Orthorhombic Sr2Li2AsPO8 from first principles

This crystal was built from CaAgAsO4 (Cmcm) by replacing Ca by Sr, then replacing 50% of the As by P in an ordered pattern, then replacing Ag by Li.

Structure relaxed by r2SCAN in our DFT code. Also run on that structure: the hybrid HSE06 (our DFT code). Relaxed separately: PBEsol (our DFT code).

Computing times, on virtual CPUs of a shared AMD EPYC server
Method | k-points | One run
r2SCAN (our DFT code) | 5×5×4 | 68 s on 1 CPU
PBEsol (our DFT code) | 5×5×4 | 46 s on 1 CPU
M11-L (VASP) | 5×5×4 | not given
r2SCAN+D3(BJ) (our DFT code) | 5×5×4 | 1.9 min on 1 CPU
HSE06 (our DFT code) | 3×3×2 | 48 s on 1 CPU
DD-RSH-CAM+SOC (our DFT code) | 3×3×2 | 5.3 min on 2 CPUs
HSE06+BSE (VASP) | 4×4×3 | not given
One run is the wall time to compute the 14-atom cell from scratch, at fixed geometry with those k-points, plus any analysis of its bands, orbitals and charges, which differs between methods. One run of DD-RSH-CAM+SOC (our DFT code) leaves out the run for its permittivity. The time of a method with +BSE in its name includes its semilocal bands and screening, but not the run whose gap it borrows.

A machine-learned potential finds that this structure, once disturbed, distorts and gains at least 39 meV per atom. The formation energy's elemental references include orthorhombic P.

The crystal is orthorhombic (Amm2). Its primitive cell in POSCAR format:
Sr2Li2AsPO8
1.0
3.0748 -4.5799 0
3.0748 4.5799 0
0 0 6.7689
O Sr P As Li
8 2 1 1 2
Direct
0.7352 0.2648 0.0408
0.272 0.728 0.9389
0.272 0.728 0.5611
0.7352 0.2648 0.4592
0.6707 0.73 0.75
0.3038 0.2649 0.25
0.7351 0.6962 0.25
0.27 0.3293 0.75
0.0033 0.9967 0.506
0.0033 0.9967 0.994
0.365 0.635 0.75
0.6371 0.3629 0.25
0.6466 0.3534 0.75
0.3506 0.6494 0.25

Method | Band gap (eV) | Formation energy (eV/atom) | Volume per atom (Å³) | Harmonic-mean electron mass (m_e)
r2SCAN | 4.47 | −2.539 | 13.62 | 0.561
HSE06 | 5.64 | n/a | n/a | n/a
PBEsol | 3.73 | −2.402 | 13.53 | 0.562

In r2SCAN the gap is direct; the valence edge is mainly O p. The hybrid DD-RSH-CAM+SOC in our DFT code disagrees on the band gap, giving 8.26 eV. Excitons were added by the Bethe-Salpeter equation (HSE06+BSE, in VASP), on r2SCAN bands moved rigidly to the gap of HSE06. In tests, such excitons' binding energies lay 10 to 90% above those of published calculations. The ions are held still. In a polar crystal their screening weakens the real binding, at times severalfold if it is well under 1 eV. The equation's k-mesh and limited bands can put its refractive index 5% off, or 10% near the absorption edge. HSE06's gap is often 1 to 3 eV too narrow in a wide-gap crystal, and about 1 eV in a thin film, which puts the excitons too low by as much, and an index up to 15% too high. In HSE06+BSE, the lowest direct exciton's binding energy is 1.50 eV, the lowest bright exciton's energy is 4.54 eV and the mean refractive index at 589 nm is 1.73. The binding energy counts from the smallest direct gap, and that exciton is dark or weak.

At 0 K, r2SCAN finds it unstable, with imaginary vibration at the zone centre (down to 108i cm⁻¹).